Computed properties of Sn4NbS5Se5 (P3m1)

This crystal was modelled from Hf4NbS5Se5 (P3m1; itself made from HfS2 by substitution) by replacing Hf by Sn.

Method
GPAW relaxed the cell in PBE+D3(BJ), with GPAW's PBE PAW data sets, plane waves to 550 eV, Gaussian smearing of 0.1 eV, D3(BJ) dispersion. That geometry also served for r2SCAN (GPAW).

Computing times, on virtual CPUs of a shared server
Method | k-points | One run
PBE+D3(BJ) (GPAW) | 10×10×1 | 2 min on 8 CPUs
r2SCAN (GPAW) | 10×10×1 | 15 min on 6 CPUs
One run is the wall time to compute the 15-atom cell from scratch, at fixed geometry with those k-points, plus any analysis of its bands, orbitals and charges, which differs between methods.

The density of states is a broadened average over interpolated bands, and can be 20% or more from the value at the Fermi level itself. The formation energy's elemental references include the S8 molecule.

Structure
The crystal is trigonal (P3m1). Its primitive cell in POSCAR format:
Sn4NbS5Se5
1.0
1.8408 3.1883 0
-3.6816 0 0
0 0 29.5323
S Se Nb Sn
5 5 1 4
Direct
0.3333 0.6667 0.0484
0.6667 0.3333 0.3417
0.3333 0.6667 0.2472
0.6667 0.3333 0.7552
0.6667 0.3333 0.9541
0.6667 0.3333 0.1418
0.6667 0.3333 0.5471
0.3333 0.6667 0.4472
0.3333 0.6667 0.6582
0.3333 0.6667 0.8607
0 0 0.0013
0 0 0.1972
0 0 0.3917
0 0 0.6027
0 0 0.8054

Properties
Property | PBE+D3(BJ) | r2SCAN
Formation energy (eV/atom) | −0.527 | n/a
Volume per atom (Å³) | 23.11 | n/a
Density of states within 0.4 eV of E_F (states/eV per atom) | 0.23 | 0.19

It has no band gap in PBE+D3(BJ), and the states at the Fermi level are mainly Nb d.